Relaxed structures: HfSnO4

The outermost plane of O on both faces of a (001) film of HfSnO4 was replaced by S or Se. The film has 24 atoms in its cell. They relaxed, at the in-plane lattice that an earlier step gave it.

A (001) film of HfSnO4, about 10 Å thick (on the ordered crystal's own axes), relaxed in PBEsol:
24
Lattice="5.7338 0 0 0 4.8349 0 0 0 22.6728" pbc="T T F"
O 5.33 0.105 6.563
O 2.449 4.655 6.585
Hf 0.937 3.768 7.407
Sn 3.813 0.959 7.472
O 2.208 2.145 8.209
O 5.037 2.501 8.179
O 0.677 4.586 9.185
O 3.538 0.004 9.251
Sn 1.937 1.129 10.014
Hf 4.76 3.418 10.016
O 0.626 2.38 10.909
O 3.506 2.148 10.95
O 2.228 4.777 11.723
O 5.107 4.544 11.764
Sn 3.797 0.961 12.659
Hf 0.974 3.507 12.656
O 2.196 2.086 13.422
O 5.057 2.338 13.487
O 0.696 4.424 14.494
O 3.526 4.78 14.463
Sn 1.92 1.131 15.201
Hf 4.797 3.157 15.266
O 0.404 1.985 16.11
O 3.285 2.27 16.088

A (001) film of HfSnO4, about 10 Å thick (on the ordered crystal's own axes), with S for the outermost O, relaxed in PBEsol:
24
Lattice="5.7338 0 0 0 4.8349 0 0 0 22.5466" pbc="T T F"
S 2.738 4.015 5.895
S 0.076 0.827 6.084
Sn 3.685 1.09 7.226
Hf 0.794 3.426 7.378
O 2.11 2.116 8.218
O 4.859 2.628 8.206
O 3.532 0.098 9.084
O 0.673 4.485 9.082
Sn 1.891 1.046 9.968
Hf 4.671 3.54 10.016
O 0.54 2.316 10.824
O 3.409 2.206 10.917
O 2.325 4.719 11.629
O 5.194 4.609 11.723
Hf 1.063 3.384 12.531
Sn 3.843 1.044 12.579
O 2.201 1.992 13.462
O 5.061 2.44 13.465
O 0.875 4.297 14.341
O 3.624 4.809 14.328
Hf 4.94 3.498 15.168
Sn 2.048 1 15.321
S 5.657 1.263 16.463
S 2.996 2.91 16.652

A (001) film of HfSnO4, about 10 Å thick (on the ordered crystal's own axes), with Se for the outermost O, relaxed in PBEsol:
24
Lattice="5.7338 0 0 0 4.8349 0 0 0 22.5466" pbc="T T F"
Se 2.89 3.586 5.746
Se 0.213 0.811 5.931
Sn 3.677 1.215 7.153
Hf 0.808 3.385 7.419
O 4.91 2.575 8.242
O 2.125 2.159 8.306
O 3.498 0.084 9.015
O 0.634 4.511 9.081
Sn 1.879 1.033 9.979
Hf 4.642 3.578 10.017
O 0.532 2.321 10.835
O 3.399 2.211 10.924
O 2.335 4.714 11.622
O 5.202 4.604 11.711
Hf 1.092 3.347 12.53
Sn 3.854 1.057 12.567
O 2.236 2.006 13.532
O 5.099 2.414 13.465
O 3.609 4.766 14.241
O 0.824 4.35 14.305
Hf 4.926 3.539 15.127
Sn 2.057 0.875 15.394
Se 5.52 1.279 16.615
Se 2.844 3.339 16.801
